Relaxed structures: Pt2Pd4Si3

In Pt2Pd4Si3, one Pd atom in 16 (site 1 of 3) was replaced by Zn or Au. All runs used one cell of 36 atoms, in which the atoms and the lattice relaxed.

Zn substituting for Pd (site 1 of 3) in Pt2Pd4Si3 (Amm2), 1 in 16, relaxed in PBEsol (VASP):
{"group": "Amm2", "cell": {"a": 11.23, "b": 7.036, "c": 12.863}, "sites": [["Pd", "2a", 0, 0, 0.3678], ["Pd", "2b", 0.5, 0, 0.1201], ["Pd", "2b", 0.5, 0, 0.6234], ["Pd", "4d", 0, 0.2348, 0.7031], ["Pd", "4e", 0.5, 0.2467, 0.4512], ["Pd", "8f", 0.1814, 0.2365, 0.8906], ["Pd", "8f", 0.3082, 0.2473, 0.1477], ["Pt", "4c", 0.1313, 0, 0.0679], ["Pt", "4c", 0.139, 0, 0.5622], ["Pt", "4c", 0.3622, 0, 0.3197], ["Pt", "4c", 0.369, 0, 0.82], ["Si", "4c", 0.1656, 0, 0.2509], ["Si", "4c", 0.1766, 0, 0.7434], ["Si", "4c", 0.3324, 0, 0.0022], ["Si", "4c", 0.3379, 0, 0.5022], ["Si", "4d", 0, 0.2447, 0.5072], ["Si", "4e", 0.5, 0.2458, 0.2551], ["Zn", "2a", 0, 0, 0.8654]]}

Au substituting for Pd (site 1 of 3) in Pt2Pd4Si3 (Amm2), 1 in 16, relaxed in PBEsol (VASP):
{"group": "Amm2", "cell": {"a": 11.171, "b": 7.111, "c": 12.855}, "sites": [["Au", "2a", 0, 0, 0.8636], ["Pd", "2a", 0, 0, 0.3685], ["Pd", "2b", 0.5, 0, 0.1188], ["Pd", "2b", 0.5, 0, 0.6199], ["Pd", "4d", 0, 0.2489, 0.1982], ["Pd", "4e", 0.5, 0.2482, 0.4499], ["Pd", "8f", 0.1924, 0.2486, 0.8977], ["Pd", "8f", 0.3076, 0.2493, 0.1485], ["Pt", "4c", 0.134, 0, 0.0671], ["Pt", "4c", 0.1354, 0, 0.5655], ["Pt", "4c", 0.3657, 0, 0.3172], ["Pt", "4c", 0.3684, 0, 0.8181], ["Si", "4c", 0.1665, 0, 0.2507], ["Si", "4c", 0.174, 0, 0.7463], ["Si", "4c", 0.334, 0, 0.0011], ["Si", "4c", 0.3353, 0, 0.5007], ["Si", "4d", 0, 0.2471, 0.5047], ["Si", "4e", 0.5, 0.2486, 0.2527]]}
